Crystal record: Ag2Sn2SiGeSe8 (C2)

Ag2Sn2SiGeSe8 was built from AgSnSiSe4 (I-4) by replacing 50% of the Si by Ge in an ordered pattern.

Method
We optimised the atoms and lattice with plane-wave PBEsol in our DFT code, keeping the symmetry. For comparison we relaxed it with the hybrid HSE06 (our DFT code) and the machine-learned potential MACE-MPA-0.

Computing times, on virtual CPUs of a shared AMD EPYC server
Method | k-points | One run
PBEsol (our DFT code) | 5×5×4 | 3.1 min on 1 CPU
TM (VASP) | 5×5×4 | not given
r2SCAN (our DFT code) | 5×5×4 | 2.3 min on 2 CPUs
HSE06 (our DFT code) | 5×5×4 | 72 s on 16 CPUs
HSE12 (our DFT code) | 5×5×4 | 97 s on 12 CPUs
MACE-MPA-0 | n/a | under 1 s on 1 CPU
One run is the wall time to compute the 14-atom cell from scratch, at fixed geometry with those k-points, plus any analysis of its bands, orbitals and charges, which differs between methods.

A machine-learned potential finds that this structure, once disturbed, distorts and gains at least 18 meV per atom. HSE06 tends to make a metal's bands too wide and its moments too large, so a GGA is often nearer to measurement. The density of states is a broadened average over interpolated bands, and can be 20% or more from the value at the Fermi level itself. The k-mesh alone can make changes of about 3% in the density of states, so its trend here is hardly resolved.

Structure
The crystal is monoclinic (C2). Its primitive cell in extended XYZ format, in Å:
14
Lattice="-3.0498 3.0529 -5.2886 3.0498 -3.0529 -5.2886 -6.0858 -6.0919 0" pbc="T T T"
Ge -3.039 -6.095 -7.901
Si 0.003 -3.049 -2.674
Se -7.615 -4.499 -3.71
Se -1.522 -4.384 -3.733
Se -4.495 -4.564 -6.803
Se -1.333 -1.522 -1.624
Se -4.563 -1.586 -3.71
Se 1.529 -1.714 -3.733
Se -4.633 -4.574 -1.515
Se -1.71 -1.524 -6.913
Ag -9.081 -3.08 -5.286
Ag -3.097 -3.005 -5.286
Sn -0.026 -0.063 -5.287
Sn 0.033 -6.036 -5.287

Properties
Property | PBEsol | HSE06 | MACE-MPA-0
Formation energy (eV/atom) | −0.207 | −0.277 | −0.293
Volume per atom (Å³) | 28.07 | 29.92 | 29.36
Bulk modulus (GPa) | n/a | n/a | 17
Density of states within 0.4 eV of E_F (states/eV per atom) | 0.36 | 0.35 | n/a

It has no band gap in PBEsol, and the states at the Fermi level are mainly Se p and Sn s. It has none in HSE06 or HSE12 either.

Stability
At 0 K, r2SCAN in our DFT code finds it unstable, with imaginary vibration at the zone centre (down to 56i cm⁻¹).